Computed properties of Pd8CuNiIn6 (I4/mmm)

Pd8CuNiIn6 was built from Pd4CuIn3 (P4/mmm) by replacing 50% of the Cu by Au in an ordered pattern, then replacing Au by Ni.

How was it computed?
Structure relaxed by r2SCAN in the program VASP. Also run on that structure: SOGGA (VASP). Relaxed separately: PBEsol (Quantum ESPRESSO) and the machine-learned potential SevenNet-l3i5.

Computing times, on virtual CPUs of a shared Intel Xeon server
Method | k-points | One run
r2SCAN (VASP) | 6×6×6 | not given
PBEsol (Quantum ESPRESSO) | 6×6×6 | 6.3 min on 16 CPUs
SOGGA (VASP) | 6×6×6 | not given
SevenNet-l3i5 | n/a | 1.3 s on 1 CPU
One run is the wall time to compute the 16-atom cell from scratch, at fixed geometry with those k-points, plus any analysis of its bands, orbitals and charges, which differs between methods.

The properties listed below are for a state with no moment on Ni. SOGGA is a GGA for solids, which keeps the gradient expansion to second order. The density of states is a broadened average over interpolated bands, and can be 20% or more from the value at the Fermi level itself.

What does the calculation predict?
Property | r2SCAN | PBEsol | SevenNet-l3i5 | SOGGA
Formation energy (eV/atom) | −0.437 | −0.426 | −0.405 | n/a
Volume per atom (Å³) | 16.34 | 15.93 | 17.02 | n/a
Density of states within 0.4 eV of E_F (states/eV per atom) | 0.46 | 0.50 | n/a | 0.53

It has no band gap in r2SCAN, and the states at the Fermi level are mainly Pd d and Ni d.

What is known of its stability?
At 0 K, SevenNet-l3i5 finds almost no stiffness against one strain.

Where are the atoms?
The crystal is tetragonal (I4/mmm). Its primitive cell in extended XYZ format, in Å:
16
Lattice="-4.5695 0 0 0 0 4.5695 2.2848 12.5203 -2.2848" pbc="T T T"
Ni 0 0 2.285
Cu -2.285 0 0
Pd 0 1.372 0
Pd -2.285 1.372 2.285
Pd 0 11.148 0
Pd -2.285 11.148 2.285
Pd 0 4.579 0
Pd -2.285 4.579 2.285
Pd 0 7.942 0
Pd -2.285 7.942 2.285
In 0 6.256 2.285
In -2.285 6.264 0
In 0 2.893 2.285
In -2.285 2.916 0
In 0 9.604 2.285
In -2.285 9.627 0